Relaxed structures: Ba2Rh2Zn

Films of Ba2Rh2Zn with (11-20) faces were cut to different thicknesses. Each has the bulk's composition, and bare surfaces. Indices refer to the conventional cell of the ordered crystal (R-3m). The in-plane lattice was held at the bulk's, and all atoms relaxed.

The (11-20) surface of Ba2Rh2Zn (R-3m), 4.4 Å film, relaxed in r2SCAN (VASP):
10
Lattice="9.7659 -0.0098 0 -2.0766 7.5333 0 0 0 15.2222" pbc="T T F"
Ba 7.299 0.215 6.162
Ba 0.39 7.309 6.162
Zn -1.038 3.767 6.403
Rh -0.097 1.322 6.594
Rh 7.786 6.202 6.594
Rh 8.825 2.435 8.628
Rh -1.135 5.088 8.628
Zn 0 0 8.819
Ba 1.428 3.542 9.06
Ba 6.261 3.981 9.06

The (11-20) surface of Ba2Rh2Zn (R-3m), 4.4 Å film, relaxed in PBEsol (VASP):
10
Lattice="9.6586 0.0012 0 -2.0454 7.42 0 0 0 15.2222" pbc="T T F"
Ba 7.237 0.178 6.238
Ba 0.376 7.243 6.238
Zn -1.023 3.71 6.395
Rh -0.054 1.323 6.594
Rh 7.668 6.098 6.594
Rh 8.69 2.388 8.628
Rh -1.077 5.033 8.628
Zn 0 0 8.827
Ba 1.399 3.533 8.984
Ba 6.214 3.888 8.984

The (11-20) surface of Ba2Rh2Zn (R-3m), 6.7 Å film, relaxed in r2SCAN (VASP):
15
Lattice="9.7659 -0.0098 0 -2.0766 7.5333 0 0 0 17.4443" pbc="T T F"
Ba 7.301 0.371 5.994
Ba 0.388 7.153 5.994
Zn -1.038 3.767 6.4
Rh -0.17 1.359 6.61
Rh 7.859 6.164 6.61
Zn 0 0 8.722
Rh 8.722 2.508 8.722
Ba 1.666 3.337 8.722
Ba 6.023 4.187 8.722
Rh -1.033 5.015 8.722
Rh -0.17 1.359 10.835
Rh 7.859 6.164 10.835
Zn -1.038 3.767 11.045
Ba 7.301 0.371 11.45
Ba 0.388 7.153 11.45

The (11-20) surface of Ba2Rh2Zn (R-3m), 6.7 Å film, relaxed in PBEsol (VASP):
15
Lattice="9.6586 0.0012 0 -2.0454 7.42 0 0 0 17.4443" pbc="T T F"
Ba 7.239 0.378 6.132
Ba 0.374 7.043 6.132
Zn -1.023 3.71 6.422
Rh -0.086 1.367 6.617
Rh 7.7 6.054 6.617
Zn 0 0 8.722
Rh 8.564 2.45 8.722
Ba 1.628 3.306 8.722
Ba 5.985 4.115 8.722
Rh -0.951 4.971 8.722
Rh -0.086 1.367 10.827
Rh 7.7 6.054 10.827
Zn -1.023 3.71 11.022
Ba 7.239 0.378 11.312
Ba 0.374 7.043 11.312

The (11-20) surface of Ba2Rh2Zn (R-3m), 8.9 Å film, relaxed in r2SCAN (VASP):
20
Lattice="9.7659 -0.0098 0 -2.0766 7.5333 0 0 0 19.6665" pbc="T T F"
Ba 7.302 0.381 5.93
Ba 0.387 7.143 5.93
Zn -1.038 3.767 6.447
Rh -0.158 1.338 6.561
Rh 7.847 6.185 6.561
Ba 1.694 3.327 8.629
Ba 5.996 4.196 8.629
Zn 0 0 8.714
Rh 8.836 2.46 8.732
Rh -1.147 5.063 8.732
Rh -0.109 1.297 10.935
Rh 7.798 6.227 10.935
Ba 7.034 0.43 11.037
Zn -1.038 3.767 10.952
Ba 0.655 7.094 11.037
Rh 8.885 2.418 13.106
Rh -1.196 5.105 13.106
Zn 0 0 13.22
Ba 1.426 3.376 13.736
Ba 6.264 4.147 13.736

The (11-20) surface of Ba2Rh2Zn (R-3m), 8.9 Å film, relaxed in PBEsol (VASP):
20
Lattice="9.6586 0.0012 0 -2.0454 7.42 0 0 0 19.6665" pbc="T T F"
Ba 7.222 0.413 6.282
Ba 0.391 7.008 6.282
Rh -0.05 1.364 6.587
Zn -1.023 3.71 6.582
Rh 7.663 6.057 6.587
Zn 0 0 8.747
Ba 1.562 3.246 8.746
Ba 6.051 4.175 8.746
Rh 8.453 2.325 8.754
Rh -0.84 5.096 8.754
Ba 7.074 0.465 10.92
Rh 0.183 1.386 10.912
Zn -1.023 3.71 10.919
Rh 7.431 6.035 10.912
Ba 0.539 6.956 10.92
Zn 0 0 13.085
Rh 8.686 2.347 13.08
Rh -1.072 5.074 13.08
Ba 1.414 3.298 13.384
Ba 6.199 4.123 13.384
